Relaxed structures from a DFT study of interstitial Mo in AlN (P63mc)

They can include metastable forms and reference structures, such as a clean host or a free molecule. Learned potentials proposed many of the starting structures, and made any amorphous part.

A periodic cell (Al78MoN78, charge +4, atomic moments summing to 1.7 μB), relaxed in r2SCAN:
157
Lattice="10.8748 2.6908 4.9791 6.2141 5.3816 -9.9581 -1.5535 8.0724 9.9581" pbc="T T T"
Al 7.771 6.278 -7.438
N 4.655 6.285 -5.548
N 7.762 6.28 -5.549
N 10.894 6.268 -5.504
Al 4.665 4.494 -4.969
Al 7.746 4.492 -4.975
Al 6.209 7.177 -4.965
Al 9.31 7.178 -4.99
Al 12.464 7.195 -4.991
N 4.654 4.487 -3.076
N 7.742 4.49 -3.071
N 6.211 7.176 -3.069
N 9.285 7.211 -3.095
N 12.473 7.209 -3.098
N 7.742 9.891 -3.081
N 10.866 9.859 -3.074
N 13.991 9.878 -3.053
N 15.546 7.18 -3.048
Al 10.878 6.44 -2.61
Al 3.122 3.605 -2.47
Al 6.189 3.582 -2.488
Al 4.661 6.277 -2.485
Al 7.756 6.286 -2.492
Al 13.997 6.291 -2.478
Al 6.222 8.949 -2.469
Al 9.303 9.001 -2.48
Al 12.436 9.002 -2.477
Al 15.537 8.975 -2.46
N 10.874 6.513 -0.655
N 3.107 3.57 -0.583
N 6.2 3.569 -0.585
Mo 10.878 4.607 -0.564
N 4.672 6.27 -0.59
N 7.785 6.264 -0.587
N 13.963 6.269 -0.579
N 6.217 8.97 -0.575
N 9.292 9.008 -0.581
N 12.435 9.012 -0.579
N 10.835 11.643 -0.581
N 7.733 11.681 -0.595
N 13.98 11.694 -0.571
N 1.549 0.897 -0.535
N 4.664 11.656 -0.535
Al 1.554 4.46 -0.01
Al 4.646 4.486 0.005
Al 7.694 4.498 0.028
Al 3.123 7.167 -0.007
Al 6.209 7.175 0.007
Al 9.253 7.256 0.03
Al 12.49 7.26 0.034
Al 4.667 9.839 0.046
Al 7.747 9.891 0.028
Al 10.859 9.869 0.023
Al 13.991 9.888 0.014
Al 12.38 12.497 0.014
Al 9.301 12.551 0.029
Al 3.114 1.798 0.056
Al 6.216 12.557 0.069
N 10.87 4.39 1.835
N 0.003 1.791 1.93
N 3.123 1.78 1.94
N 1.556 4.448 1.883
N 4.653 4.484 1.898
N 7.734 4.501 1.907
N 3.128 7.179 1.887
N 6.221 7.182 1.902
N 9.322 7.164 1.904
N 12.423 7.156 1.906
N 4.673 9.867 1.926
N 7.774 9.874 1.931
N 10.877 9.866 1.928
N 13.976 9.857 1.91
N 15.531 12.53 1.918
N 6.226 12.552 1.949
N 9.323 12.551 1.938
N 12.432 12.561 1.915
Al 1.619 6.228 2.426
Al 3.114 3.579 2.494
Al 6.181 3.594 2.505
Al 4.674 6.276 2.488
Al 7.752 6.301 2.511
Al 10.87 6.276 2.473
Al 3.133 8.961 2.491
Al 6.221 8.968 2.508
Al 9.326 8.97 2.512
Al 12.428 8.964 2.506
Al 13.971 11.63 2.507
Al 4.666 11.657 2.518
Al 7.776 11.658 2.543
Al 10.871 11.655 2.525
Al 9.329 14.338 2.528
Al 12.417 14.341 2.491
Al 9.194 3.664 2.613
Al 15.536 14.214 2.62
N 1.681 6.194 4.331
N -0.001 3.605 4.406
N 3.129 3.569 4.387
N 6.227 3.594 4.392
N 9.317 3.588 4.437
N 10.872 6.246 4.365
N 4.691 6.264 4.384
N 7.783 6.273 4.4
N 3.114 8.954 4.39
N 6.218 8.959 4.409
N 9.329 8.957 4.414
N 12.438 8.953 4.401
N 4.653 11.656 4.407
N 13.993 11.657 4.396
N 12.465 14.363 4.37
N 7.78 11.658 4.475
N 10.879 11.66 4.458
Al 1.59 4.429 4.983
Al 4.669 4.478 4.984
Al 7.752 4.5 5.024
Al 10.871 4.49 5.033
Al 3.171 7.163 4.975
Al 6.225 7.158 4.98
Al 9.33 7.161 4.989
Al 7.768 9.835 4.983
Al 10.89 9.838 4.976
Al 1.626 9.882 5.012
Al 4.667 9.865 4.976
Al 9.33 12.558 5.012
Al 12.46 12.566 4.974
Al 13.986 15.249 5.035
N -0.085 7.231 6.806
N 6.2 7.143 6.875
N 3.086 7.177 6.873
N 9.328 7.173 6.903
N 7.754 9.822 6.909
N 10.898 9.828 6.899
N 1.579 9.878 6.889
N 4.646 9.866 6.873
N 12.459 12.574 6.876
N 9.326 12.577 7.091
Al 6.156 8.919 7.416
Al 9.33 8.955 7.444
Al 7.68 11.609 7.376
Al 10.974 11.612 7.375
Al 1.564 6.277 7.48
Al 4.644 6.262 7.478
Al 7.764 6.282 7.483
Al 10.882 6.271 7.486
Al 3.122 8.961 7.489
Al 0.116 9.045 7.597
N 6.081 8.884 9.324
N 7.694 11.557 9.35
N 10.957 11.562 9.344
N 3.072 8.955 9.382
N 9.325 9.056 9.431
Al 7.578 9.706 9.784
Al 11.069 9.712 9.79
Al 9.324 7.158 9.989
Al 4.596 9.857 9.972
Al 9.317 10.777 10.997
N 7.849 9.916 11.784
N 4.673 9.867 11.871

A periodic cell (Al78MoN78, charge +2, atomic moments summing to 1.7 μB), relaxed in r2SCAN:
157
Lattice="10.8748 2.6908 4.9791 6.2141 5.3816 -9.9581 -1.5535 8.0724 9.9581" pbc="T T T"
Mo 6.416 5.262 -9.165
Al 7.849 6.349 -7.306
N 4.666 6.271 -5.555
N 10.834 6.267 -5.556
N 7.762 6.315 -5.466
Al 7.762 4.486 -4.956
Al 12.364 7.167 -4.971
Al 4.644 4.487 -4.928
Al 6.197 7.185 -4.928
Al 9.327 7.191 -4.922
N 7.767 4.484 -3.057
N 15.535 7.131 -3.101
N 12.431 7.17 -3.077
N 7.777 9.812 -3.11
N 10.88 9.865 -3.078
N 13.99 9.86 -3.076
N 4.658 4.497 -3.045
N 6.203 7.175 -3.045
N 9.333 7.169 -3.041
Al 3.112 3.614 -2.468
Al 6.216 3.591 -2.475
Al 4.654 6.285 -2.456
Al 7.765 6.275 -2.473
Al 10.879 6.273 -2.464
Al 13.965 6.26 -2.479
Al 6.214 8.959 -2.474
Al 9.339 8.953 -2.474
Al 12.428 8.966 -2.484
Al 15.509 8.98 -2.45
Al 6.32 12.497 -0.854
N 1.547 0.977 -0.659
N 4.591 11.623 -0.659
N 7.868 11.602 -0.7
N 3.1 3.603 -0.57
N 6.209 3.589 -0.576
N 4.655 6.291 -0.563
N 7.762 6.28 -0.575
N 10.878 6.287 -0.569
N 13.985 6.286 -0.592
N 6.211 8.984 -0.58
N 9.323 8.969 -0.584
N 12.431 8.973 -0.59
N 10.881 11.657 -0.592
N 13.984 11.651 -0.592
Al 3.12 1.813 0.023
Al 1.579 4.548 0.016
Al 4.666 4.496 0.011
Al 7.757 4.49 0.012
Al 10.855 4.501 -0.003
Al 3.105 7.184 0.023
Al 6.215 7.181 0.012
Al 9.311 7.183 -0.002
Al 12.433 7.187 0.001
Al 4.655 9.845 0.026
Al 7.775 9.858 0.009
Al 10.875 9.865 0.004
Al 13.977 9.864 0.013
Al 12.429 12.54 -0.001
Al 9.336 12.552 0.004
N 0.031 1.812 1.876
N 3.113 1.808 1.914
N 1.56 4.497 1.916
N 4.668 4.49 1.907
N 7.768 4.484 1.922
N 10.847 4.526 1.909
N 3.102 7.169 1.925
N 6.218 7.181 1.91
N 9.298 7.204 1.893
N 12.441 7.192 1.896
N 4.657 9.845 1.919
N 7.753 9.889 1.901
N 10.867 9.864 1.903
N 13.98 9.861 1.908
N 12.417 12.532 1.895
N 15.525 12.522 1.891
N 9.302 12.554 1.9
N 6.175 12.579 2.181
Al 10.862 6.355 2.439
Al 12.36 14.319 2.436
Al 3.124 3.604 2.497
Al 6.21 3.584 2.492
Al 9.313 3.591 2.478
Al 1.55 6.285 2.52
Al 4.67 6.28 2.492
Al 7.767 6.285 2.494
Al 3.098 8.955 2.502
Al 6.223 8.963 2.509
Al 9.306 8.992 2.497
Al 12.423 8.984 2.499
Al 10.855 11.649 2.497
Al 13.964 11.64 2.502
Al 7.762 11.663 2.529
Al 9.311 14.343 2.502
Al 4.644 11.548 2.654
N 10.869 6.44 4.34
N 12.287 14.274 4.335
N -0.003 3.577 4.385
N 3.123 3.584 4.392
N 6.23 3.573 4.396
N 9.381 3.551 4.421
N 1.551 6.276 4.442
N 4.678 6.273 4.386
N 7.786 6.269 4.399
N 3.111 8.97 4.396
N 6.214 8.969 4.41
N 9.298 9 4.399
N 12.427 9.006 4.401
N 10.842 11.643 4.398
N 7.761 11.66 4.431
N 13.969 11.666 4.406
N 4.63 11.634 4.495
Al 10.886 4.737 4.852
Al 13.771 15.108 4.854
Al 1.561 4.454 4.963
Al 4.672 4.487 4.981
Al 7.77 4.48 4.993
Al 3.137 7.178 4.959
Al 6.224 7.171 4.985
Al 9.291 7.235 4.992
Al 4.66 9.837 5.037
Al 1.573 9.88 4.976
Al 7.757 9.877 5.015
Al 10.857 9.867 5.001
Al 9.307 12.55 5.012
Al 12.384 12.503 4.992
N 3.158 7.189 6.846
N 6.233 7.173 6.882
N 9.329 7.181 6.892
N 1.579 9.895 6.871
N 4.666 9.858 6.92
N 7.771 9.862 6.919
N 10.871 9.863 6.913
N 12.415 12.543 6.896
N 9.326 12.553 6.916
N 0.013 7.169 7.053
Al 1.7 6.192 7.357
Al 0.002 9.09 7.382
Al 4.692 6.276 7.471
Al 7.774 6.277 7.473
Al 10.884 6.298 7.477
Al 3.114 8.969 7.479
Al 6.218 8.96 7.49
Al 9.322 8.973 7.506
Al 10.866 11.649 7.508
Al 7.76 11.662 7.487
N 3.085 8.962 9.372
N 6.204 8.958 9.388
N 9.326 8.973 9.433
N 7.76 11.663 9.39
N 10.874 11.652 9.435
Al 9.317 7.152 9.953
Al 4.644 9.867 9.95
Al 7.741 9.873 9.952
Al 10.881 9.861 10.003
N 4.628 9.868 11.847
N 7.719 9.868 11.864
Al 9.22 8.907 12.361

A periodic cell (Al78MoN78), relaxed in r2SCAN:
157
Lattice="10.8748 2.6908 4.9791 6.2141 5.3816 -9.9581 -1.5535 8.0724 9.9581" pbc="T T T"
Mo 6.208 5.391 -9.09
Al 7.75 6.282 -7.447
N 4.653 6.282 -5.563
N 7.748 6.287 -5.564
N 10.83 6.269 -5.578
Al 4.645 4.485 -4.989
Al 7.761 4.49 -4.989
Al 6.2 7.192 -4.99
Al 9.298 7.181 -4.985
Al 12.358 7.17 -4.98
N 4.652 4.489 -3.085
N 7.756 4.49 -3.086
N 15.361 7.087 -3.126
N 6.202 7.186 -3.086
N 9.3 7.173 -3.085
N 12.374 7.166 -3.083
N 7.771 9.853 -3.098
N 10.872 9.867 -3.09
N 13.969 9.875 -3.069
Al 3.103 3.594 -2.491
Al 6.205 3.595 -2.499
Al 13.907 6.243 -2.477
Al 4.655 6.284 -2.496
Al 7.748 6.282 -2.499
Al 10.84 6.273 -2.485
Al 6.214 8.975 -2.491
Al 9.324 8.964 -2.503
Al 12.425 8.963 -2.497
Al 15.534 8.97 -2.468
N 7.909 11.582 -0.673
N 1.569 0.913 -0.575
N 3.101 3.602 -0.588
N 6.206 3.596 -0.598
N 4.656 6.289 -0.593
N 7.756 6.277 -0.598
N 10.867 6.27 -0.582
N 13.959 6.266 -0.581
N 9.342 8.946 -0.608
N 6.22 8.972 -0.589
N 12.432 8.967 -0.599
N 4.658 11.646 -0.574
N 10.908 11.651 -0.608
N 13.996 11.667 -0.595
Al 6.441 12.432 -0.091
Al 3.114 1.806 0.02
Al 1.574 4.546 0.002
Al 4.658 4.496 -0.002
Al 7.756 4.489 0.001
Al 10.866 4.482 0.012
Al 3.111 7.195 0.004
Al 6.211 7.178 -0.001
Al 9.312 7.166 -0.015
Al 12.424 7.18 -0.009
Al 7.801 9.822 -0.004
Al 4.662 9.863 0.025
Al 10.883 9.859 -0.012
Al 13.978 9.873 -0.007
Al 9.381 12.551 -0.006
N 3.101 1.805 1.909
N -0.011 1.992 1.854
N 1.562 4.538 1.897
N 4.654 4.495 1.896
N 7.758 4.487 1.903
N 10.869 4.495 1.924
N 3.109 7.197 1.903
N 6.211 7.183 1.897
N 9.306 7.176 1.876
N 12.439 7.192 1.883
N 7.792 9.842 1.889
N 4.659 9.87 1.915
N 10.879 9.859 1.888
N 13.983 9.877 1.893
N 6.376 12.471 1.852
N 9.362 12.549 1.889
N 12.436 12.541 1.876
N 15.536 12.568 1.91
Al 10.874 6.323 2.431
Al 12.38 14.33 2.428
Al 3.095 3.599 2.483
Al 6.201 3.59 2.486
Al 9.307 3.595 2.501
Al 1.555 6.313 2.496
Al 4.658 6.289 2.484
Al 7.76 6.284 2.487
Al 3.097 8.991 2.491
Al 6.218 8.981 2.488
Al 9.33 8.961 2.485
Al 12.435 8.982 2.484
Al 7.828 11.627 2.501
Al 10.891 11.648 2.485
Al 4.656 11.678 2.513
Al 13.986 11.666 2.491
Al 9.302 14.343 2.482
N 10.872 6.448 4.31
N 12.277 14.273 4.307
N -0.006 3.618 4.398
N 3.1 3.594 4.382
N 6.2 3.583 4.388
N 9.293 3.604 4.403
N 1.551 6.294 4.399
N 4.662 6.284 4.381
N 7.764 6.289 4.389
N 3.097 8.981 4.389
N 6.21 8.977 4.39
N 9.303 8.998 4.381
N 12.435 9.01 4.383
N 10.849 11.642 4.382
N 4.651 11.664 4.397
N 7.767 11.659 4.398
N 13.975 11.674 4.393
Al 10.867 4.751 4.889
Al 13.746 15.122 4.887
Al 1.553 4.491 4.97
Al 4.651 4.49 4.971
Al 7.746 4.495 5
Al 3.115 7.188 4.964
Al 6.21 7.185 4.977
Al 9.292 7.23 4.981
Al 1.542 9.864 4.989
Al 4.654 9.87 4.977
Al 7.756 9.879 4.988
Al 10.861 9.867 4.983
Al 12.389 12.516 4.982
Al 9.308 12.554 4.985
N 0.008 7.173 6.903
N 3.127 7.186 6.855
N 6.218 7.184 6.875
N 9.303 7.225 6.875
N 1.548 9.868 6.889
N 4.655 9.871 6.879
N 7.751 9.881 6.887
N 10.86 9.868 6.884
N 12.388 12.529 6.877
N 9.303 12.555 6.886
Al 1.594 6.261 7.407
Al 4.672 6.277 7.454
Al 7.775 6.286 7.465
Al 10.868 6.364 7.481
Al -0.001 8.973 7.483
Al 3.105 8.971 7.465
Al 6.207 8.974 7.47
Al 9.302 8.995 7.482
Al 7.748 11.668 7.474
Al 10.848 11.651 7.481
N 3.106 8.965 9.364
N 6.21 8.973 9.375
N 9.313 8.985 9.385
N 7.758 11.665 9.379
N 10.861 11.658 9.383
Al 6.23 7.169 9.942
Al 4.65 9.876 9.944
Al 9.319 7.189 9.969
Al 7.758 9.874 9.969
Al 10.87 9.87 9.972
N 4.633 9.876 11.836
N 7.751 9.866 11.881
Al 9.317 8.973 12.462

A periodic cell (Al78MoN78, charge +1, atomic moments summing to 0.8 μB), relaxed in r2SCAN:
157
Lattice="10.8748 2.6908 4.9791 6.2141 5.3816 -9.9581 -1.5535 8.0724 9.9581" pbc="T T T"
Mo 6.214 5.388 -9.117
Al 7.82 6.32 -7.428
N 4.651 6.283 -5.558
N 7.754 6.286 -5.559
N 10.834 6.271 -5.574
Al 4.648 4.485 -4.979
Al 7.765 4.488 -4.976
Al 6.204 7.189 -4.978
Al 9.305 7.183 -4.97
Al 12.358 7.172 -4.975
N 4.656 4.49 -3.08
N 7.762 4.487 -3.078
N 15.435 7.125 -3.07
N 6.208 7.18 -3.081
N 9.31 7.171 -3.077
N 12.398 7.169 -3.08
N 7.77 9.85 -3.095
N 10.868 9.868 -3.087
N 13.951 9.886 -3.078
Al 3.107 3.596 -2.49
Al 6.209 3.595 -2.49
Al 4.658 6.283 -2.489
Al 7.756 6.279 -2.489
Al 10.854 6.272 -2.48
Al 13.931 6.252 -2.47
Al 6.216 8.969 -2.49
Al 9.324 8.963 -2.497
Al 12.412 8.967 -2.491
Al 15.469 9.008 -2.448
N 7.906 11.583 -0.658
N 1.565 0.91 -0.578
N 3.101 3.602 -0.588
N 6.209 3.595 -0.591
N 4.657 6.288 -0.588
N 7.76 6.276 -0.591
N 10.874 6.27 -0.579
N 13.97 6.269 -0.58
N 9.342 8.946 -0.602
N 6.22 8.971 -0.589
N 12.433 8.967 -0.595
N 4.66 11.649 -0.577
N 10.908 11.651 -0.603
N 13.996 11.664 -0.591
Al 6.433 12.435 -0.13
Al 3.125 1.811 0.009
Al 1.578 4.546 0.003
Al 4.661 4.495 -0.001
Al 7.761 4.488 0.004
Al 10.871 4.483 0.012
Al 3.11 7.19 0.004
Al 6.213 7.175 0.001
Al 9.317 7.165 -0.011
Al 12.428 7.18 -0.005
Al 4.661 9.848 0.013
Al 7.801 9.817 -0.001
Al 10.882 9.859 -0.007
Al 13.973 9.874 0.007
Al 9.385 12.553 -0.003
N 3.123 1.815 1.898
N -0.009 1.909 1.909
N 1.557 4.514 1.898
N 4.659 4.495 1.897
N 7.762 4.488 1.908
N 10.871 4.499 1.93
N 3.106 7.183 1.903
N 6.212 7.177 1.898
N 9.305 7.182 1.883
N 12.441 7.193 1.887
N 4.658 9.843 1.903
N 7.778 9.855 1.892
N 10.875 9.861 1.893
N 13.983 9.873 1.901
N 6.305 12.509 1.91
N 12.43 12.54 1.883
N 9.342 12.553 1.892
N 15.535 12.562 1.913
Al 10.874 6.331 2.432
Al 12.381 14.328 2.431
Al 3.106 3.607 2.488
Al 6.204 3.591 2.488
Al 9.309 3.594 2.486
Al 1.552 6.298 2.497
Al 4.66 6.285 2.488
Al 7.762 6.284 2.489
Al 3.093 8.97 2.495
Al 6.222 8.965 2.493
Al 9.325 8.968 2.487
Al 12.431 8.983 2.488
Al 4.658 11.596 2.533
Al 7.81 11.637 2.507
Al 10.881 11.649 2.487
Al 13.982 11.662 2.493
Al 9.317 14.347 2.486
N 10.872 6.443 4.324
N 12.282 14.274 4.323
N -0.004 3.606 4.399
N 3.102 3.591 4.385
N 6.203 3.582 4.389
N 9.3 3.599 4.402
N 1.553 6.287 4.4
N 4.662 6.282 4.385
N 7.766 6.289 4.391
N 3.101 8.978 4.392
N 6.21 8.976 4.392
N 9.301 8.997 4.384
N 12.433 9.007 4.387
N 10.847 11.643 4.384
N 4.654 11.661 4.403
N 7.762 11.662 4.398
N 13.973 11.673 4.393
Al 10.869 4.741 4.849
Al 13.756 15.123 4.849
Al 1.555 4.487 4.973
Al 4.652 4.491 4.975
Al 7.739 4.5 4.99
Al 3.115 7.184 4.968
Al 6.208 7.184 4.98
Al 9.289 7.232 4.984
Al 1.547 9.863 4.99
Al 4.656 9.864 4.99
Al 7.755 9.879 4.992
Al 10.86 9.866 4.985
Al 12.387 12.509 4.984
Al 9.309 12.554 4.988
N 0.012 7.171 6.907
N 3.127 7.185 6.86
N 6.216 7.186 6.877
N 9.311 7.205 6.878
N 1.551 9.869 6.891
N 4.659 9.872 6.885
N 7.758 9.876 6.891
N 10.865 9.867 6.887
N 12.404 12.541 6.88
N 9.31 12.555 6.889
Al 1.599 6.257 7.409
Al 4.671 6.278 7.459
Al 7.765 6.296 7.471
Al 10.87 6.339 7.488
Al 0.003 8.975 7.465
Al 3.11 8.97 7.466
Al 6.21 8.975 7.475
Al 9.309 8.987 7.484
Al 7.756 11.665 7.481
Al 10.856 11.653 7.482
N 3.107 8.964 9.365
N 6.213 8.973 9.379
N 9.317 8.979 9.388
N 7.763 11.662 9.387
N 10.867 11.657 9.386
Al 6.229 7.17 9.947
Al 4.655 9.875 9.946
Al 9.32 7.184 9.97
Al 7.762 9.87 9.969
Al 10.874 9.867 9.97
N 4.641 9.876 11.84
N 7.752 9.863 11.887
Al 9.32 8.968 12.445

A periodic cell (Al78MoN78, charge +3, atomic moments summing to 2.6 μB), relaxed in r2SCAN:
157
Lattice="10.8748 2.6908 4.9791 6.2141 5.3816 -9.9581 -1.5535 8.0724 9.9581" pbc="T T T"
Mo 6.399 5.274 -9.148
Al 7.866 6.341 -7.278
N 4.661 6.274 -5.534
N 7.761 6.306 -5.451
N 10.834 6.265 -5.548
Al 12.358 7.169 -4.964
Al 4.647 4.487 -4.908
Al 7.768 4.483 -4.921
Al 6.199 7.181 -4.908
Al 9.33 7.188 -4.909
N 12.44 7.174 -3.07
N 15.576 7.164 -3.119
N 7.778 9.8 -3.11
N 10.876 9.865 -3.074
N 13.978 9.868 -3.069
N 4.658 4.495 -3.03
N 7.77 4.482 -3.033
N 6.205 7.172 -3.032
N 9.337 7.163 -3.031
Al 3.111 3.612 -2.458
Al 6.216 3.589 -2.458
Al 7.768 6.275 -2.457
Al 10.884 6.272 -2.454
Al 13.969 6.265 -2.476
Al 9.342 8.947 -2.467
Al 6.217 8.956 -2.464
Al 12.417 8.97 -2.474
Al 4.653 6.285 -2.442
Al 15.468 9.005 -2.406
Al 6.353 12.478 -0.918
N 7.881 11.593 -0.702
N 1.521 0.918 -0.628
N 3.088 3.585 -0.561
N 6.204 3.588 -0.564
N 4.652 6.29 -0.552
N 7.761 6.282 -0.563
N 10.883 6.287 -0.558
N 13.996 6.291 -0.591
N 6.212 8.989 -0.572
N 9.326 8.966 -0.579
N 12.434 8.975 -0.582
N 4.628 11.677 -0.626
N 10.886 11.655 -0.586
N 13.986 11.652 -0.582
Al 3.121 1.8 0.035
Al 1.579 4.548 0.023
Al 4.658 4.492 0.019
Al 7.751 4.492 0.018
Al 10.857 4.504 0.005
Al 3.107 7.19 0.031
Al 6.213 7.181 0.021
Al 9.312 7.183 0.006
Al 12.438 7.19 0.007
Al 4.666 9.849 0.04
Al 7.781 9.851 0.016
Al 10.876 9.863 0.013
Al 13.968 9.87 0.035
Al 9.344 12.548 0.01
Al 12.429 12.539 0.007
N 0.024 1.762 1.859
N 3.106 1.799 1.922
N 1.554 4.483 1.921
N 4.661 4.489 1.913
N 7.759 4.489 1.928
N 10.846 4.53 1.93
N 3.1 7.171 1.932
N 6.214 7.183 1.918
N 9.296 7.206 1.9
N 12.446 7.195 1.902
N 4.658 9.853 1.928
N 7.752 9.89 1.907
N 10.867 9.863 1.912
N 13.981 9.866 1.924
N 12.417 12.53 1.902
N 15.53 12.527 1.905
N 9.301 12.552 1.905
N 6.171 12.581 2.15
Al 10.863 6.37 2.436
Al 12.348 14.314 2.433
Al 3.124 3.6 2.504
Al 6.203 3.585 2.496
Al 9.3 3.599 2.461
Al 1.551 6.279 2.524
Al 4.668 6.279 2.497
Al 7.763 6.29 2.498
Al 3.1 8.954 2.511
Al 6.225 8.962 2.519
Al 9.307 8.994 2.506
Al 12.424 8.986 2.51
Al 10.856 11.646 2.506
Al 13.965 11.644 2.512
Al 7.769 11.659 2.533
Al 9.313 14.34 2.511
Al 4.659 11.537 2.682
N 10.869 6.445 4.341
N 12.284 14.273 4.337
N -0.005 3.564 4.384
N 3.122 3.577 4.396
N 6.227 3.572 4.401
N 9.367 3.56 4.416
N 1.555 6.269 4.447
N 4.681 6.271 4.391
N 7.786 6.273 4.404
N 3.113 8.973 4.403
N 6.214 8.973 4.418
N 9.299 9.004 4.408
N 12.429 9.008 4.412
N 10.844 11.645 4.407
N 7.756 11.664 4.433
N 13.979 11.684 4.416
N 4.636 11.641 4.51
Al 10.843 4.738 4.798
Al 13.748 15.146 4.799
Al 1.561 4.445 4.963
Al 4.667 4.487 4.986
Al 7.749 4.494 5
Al 3.142 7.178 4.959
Al 6.222 7.175 4.992
Al 9.287 7.242 4.998
Al 1.578 9.882 4.982
Al 7.757 9.88 5.025
Al 10.859 9.869 5.011
Al 9.308 12.548 5.021
Al 12.385 12.505 5
Al 4.663 9.835 5.051
N 3.166 7.19 6.846
N 6.233 7.177 6.889
N 9.33 7.174 6.898
N 1.575 9.892 6.884
N 4.666 9.86 6.931
N 7.774 9.863 6.93
N 10.874 9.864 6.925
N 9.329 12.552 6.926
N 12.424 12.554 6.902
N 0.023 7.163 7.056
Al 1.728 6.174 7.344
Al 0 9.086 7.369
Al 4.697 6.276 7.477
Al 7.768 6.287 7.484
Al 10.88 6.293 7.479
Al 3.117 8.967 7.484
Al 6.219 8.963 7.5
Al 9.324 8.972 7.514
Al 7.766 11.661 7.505
Al 10.87 11.652 7.515
N 3.079 8.955 9.377
N 6.202 8.959 9.399
N 9.327 8.971 9.446
N 7.762 11.664 9.411
N 10.877 11.654 9.448
Al 9.319 7.149 9.961
Al 4.639 9.867 9.956
Al 7.739 9.871 9.96
Al 10.888 9.858 9.995
N 4.623 9.868 11.852
N 7.716 9.868 11.885
Al 9.222 8.912 12.349

A periodic cell (Al78MoN78, charge +5, atomic moments summing to 0.9 μB), relaxed in r2SCAN:
157
Lattice="10.8748 2.6908 4.9791 6.2141 5.3816 -9.9581 -1.5535 8.0724 9.9581" pbc="T T T"
Al 7.775 6.28 -7.439
N 4.659 6.288 -5.55
N 7.765 6.279 -5.546
N 10.901 6.273 -5.478
Al 4.682 4.499 -4.969
Al 7.751 4.492 -4.972
Al 6.213 7.181 -4.967
Al 9.304 7.188 -4.999
Al 12.485 7.205 -5
N 4.663 4.489 -3.077
N 7.758 4.489 -3.058
N 6.217 7.178 -3.071
N 9.289 7.216 -3.089
N 12.485 7.215 -3.094
N 15.555 7.184 -3.053
N 7.75 9.894 -3.084
N 10.874 9.863 -3.077
N 14.001 9.88 -3.06
Al 10.887 6.429 -2.732
Al 3.132 3.605 -2.467
Al 6.196 3.58 -2.486
Al 4.666 6.28 -2.486
Al 7.756 6.288 -2.493
Al 14.014 6.295 -2.481
Al 6.229 8.952 -2.47
Al 9.311 9.013 -2.483
Al 12.445 9.015 -2.482
Al 15.545 8.979 -2.463
N 1.551 0.9 -0.554
N 3.116 3.572 -0.585
N 6.218 3.569 -0.584
Mo 10.882 4.704 -0.563
N 4.678 6.27 -0.593
N 7.791 6.265 -0.591
N 13.972 6.271 -0.584
N 10.88 6.505 -0.626
N 6.227 8.971 -0.576
N 9.3 9.017 -0.585
N 12.441 9.022 -0.584
N 10.841 11.649 -0.58
N 7.741 11.687 -0.596
N 13.987 11.702 -0.574
N 4.673 11.658 -0.538
Al 1.564 4.46 -0.011
Al 4.656 4.487 0.005
Al 7.697 4.506 0.032
Al 3.13 7.168 -0.008
Al 6.205 7.179 0.007
Al 9.208 7.289 0.038
Al 12.549 7.293 0.039
Al 4.675 9.841 0.045
Al 7.749 9.902 0.028
Al 10.866 9.879 0.025
Al 14.002 9.901 0.013
Al 12.385 12.5 0.014
Al 9.308 12.556 0.033
Al 3.117 1.799 0.053
Al 6.222 12.562 0.065
N 10.878 4.39 1.745
N 0.011 1.792 1.924
N 3.128 1.781 1.941
N 1.562 4.45 1.88
N 4.662 4.486 1.896
N 7.744 4.504 1.901
N 3.136 7.181 1.884
N 6.229 7.184 1.899
N 9.331 7.171 1.896
N 12.431 7.162 1.897
N 4.677 9.87 1.926
N 7.781 9.877 1.931
N 10.883 9.869 1.929
N 13.982 9.86 1.908
N 15.538 12.532 1.917
N 6.232 12.557 1.946
N 9.329 12.555 1.948
N 12.439 12.563 1.915
Al 1.632 6.228 2.422
Al 3.121 3.582 2.49
Al 6.188 3.597 2.504
Al 4.682 6.278 2.486
Al 7.757 6.303 2.512
Al 10.877 6.293 2.47
Al 3.14 8.96 2.489
Al 6.227 8.971 2.507
Al 9.332 8.981 2.517
Al 12.435 8.974 2.509
Al 13.978 11.634 2.509
Al 4.675 11.659 2.515
Al 7.779 11.66 2.54
Al 10.881 11.658 2.522
Al 9.334 14.343 2.532
Al 12.423 14.34 2.492
Al 9.201 3.656 2.591
Al 15.544 14.214 2.619
N 1.693 6.199 4.326
N 0.006 3.609 4.405
N 3.137 3.574 4.385
N 6.238 3.599 4.39
N 9.331 3.591 4.415
N 10.88 6.245 4.353
N 4.699 6.268 4.382
N 7.793 6.278 4.397
N 3.109 8.955 4.387
N 6.222 8.961 4.41
N 9.337 8.96 4.418
N 12.444 8.952 4.402
N 4.661 11.658 4.407
N 13.999 11.659 4.399
N 12.475 14.363 4.372
N 7.783 11.656 4.48
N 10.89 11.66 4.461
Al 1.597 4.432 4.981
Al 4.678 4.484 4.98
Al 7.767 4.504 5.017
Al 10.879 4.49 5.027
Al 3.181 7.165 4.976
Al 6.233 7.16 4.979
Al 9.338 7.162 4.989
Al 7.772 9.832 4.985
Al 10.899 9.837 4.978
Al 1.636 9.889 5.015
Al 4.67 9.865 4.973
Al 9.338 12.549 4.98
Al 12.469 12.567 4.978
Al 13.999 15.254 5.029
N -0.077 7.23 6.796
N 6.208 7.145 6.874
N 3.093 7.18 6.872
N 9.337 7.175 6.901
N 7.761 9.825 6.922
N 10.903 9.833 6.91
N 1.584 9.881 6.884
N 4.65 9.869 6.87
N 12.457 12.574 6.888
N 9.333 12.582 7.111
Al 6.156 8.919 7.414
Al 9.337 8.952 7.445
Al 7.694 11.608 7.37
Al 10.973 11.611 7.372
Al 1.576 6.278 7.48
Al 4.652 6.267 7.477
Al 7.772 6.285 7.479
Al 10.89 6.272 7.485
Al 3.13 8.962 7.49
Al 0.124 9.038 7.577
N 6.082 8.891 9.322
N 3.078 8.959 9.383
N 9.332 9.063 9.435
N 7.775 11.579 9.386
N 10.889 11.585 9.381
Al 7.582 9.692 9.778
Al 11.08 9.699 9.786
Al 9.331 7.156 9.991
Al 4.599 9.859 9.977
Al 9.325 10.744 10.956
N 7.855 9.915 11.772
N 4.679 9.868 11.879
